Relaxed structures: ZnP2

A uniaxial stress strained ZnP2 along [001]. Positive strain is tensile. The atoms and the rest of the lattice relaxed, so that the only stress is the imposed one.

ZnP2 (P43212), -0.75% uniaxial strain along [001], relaxed in r2SCAN:
{"group": "P4_32_12", "cell": {"a": 5.069, "c": 18.297}, "sites": [["P", "8b", 0.0093, 0.0183, 0.3739], ["P", "8b", 0.1798, 0.6965, 0.4411], ["Zn", "8b", 0.1367, 0.346, 0.199]]}

ZnP2 (P43212), -0.75% uniaxial strain along [001], relaxed in PBEsol:
{"group": "P4_32_12", "cell": {"a": 5.038, "c": 18.22}, "sites": [["P", "8b", 0.007, 0.0198, 0.374], ["P", "8b", 0.179, 0.6967, 0.4415], ["Zn", "8b", 0.1353, 0.3463, 0.1993]]}

ZnP2 (P43212), -1.5% uniaxial strain along [001], relaxed in r2SCAN:
{"group": "P4_32_12", "cell": {"a": 5.08, "c": 18.159}, "sites": [["P", "8b", 0.0099, 0.0186, 0.3739], ["P", "8b", 0.1789, 0.6961, 0.4412], ["Zn", "8b", 0.1359, 0.3462, 0.1988]]}

ZnP2 (P43212), -1.5% uniaxial strain along [001], relaxed in PBEsol:
{"group": "P4_32_12", "cell": {"a": 5.049, "c": 18.082}, "sites": [["P", "8b", 0.0077, 0.0202, 0.374], ["P", "8b", 0.178, 0.6964, 0.4416], ["Zn", "8b", 0.1344, 0.3466, 0.1991]]}

ZnP2 (P43212), -2.25% uniaxial strain along [001], relaxed in r2SCAN:
{"group": "P4_32_12", "cell": {"a": 5.09, "c": 18.021}, "sites": [["P", "8b", 0.0106, 0.0189, 0.3738], ["P", "8b", 0.1779, 0.6957, 0.4414], ["Zn", "8b", 0.1351, 0.3465, 0.1986]]}

ZnP2 (P43212), -2.25% uniaxial strain along [001], relaxed in PBEsol:
{"group": "P4_32_12", "cell": {"a": 5.06, "c": 17.945}, "sites": [["P", "8b", 0.0084, 0.0206, 0.3739], ["P", "8b", 0.1771, 0.6961, 0.4418], ["Zn", "8b", 0.1335, 0.3469, 0.1989]]}

ZnP2 (P43212), -2.25% uniaxial strain along [001], other dimensions held, relaxed in r2SCAN:
{"group": "P4_32_12", "cell": {"a": 5.059, "c": 18.021}, "sites": [["P", "8b", 0.0095, 0.0192, 0.3738], ["P", "8b", 0.1782, 0.6962, 0.4414], ["Zn", "8b", 0.1349, 0.3467, 0.1989]]}

ZnP2 (P43212), -2.25% uniaxial strain along [001], other dimensions held, relaxed in PBEsol:
{"group": "P4_32_12", "cell": {"a": 5.027, "c": 17.945}, "sites": [["P", "8b", 0.0072, 0.021, 0.3739], ["P", "8b", 0.1774, 0.6968, 0.4418], ["Zn", "8b", 0.1332, 0.347, 0.1992]]}
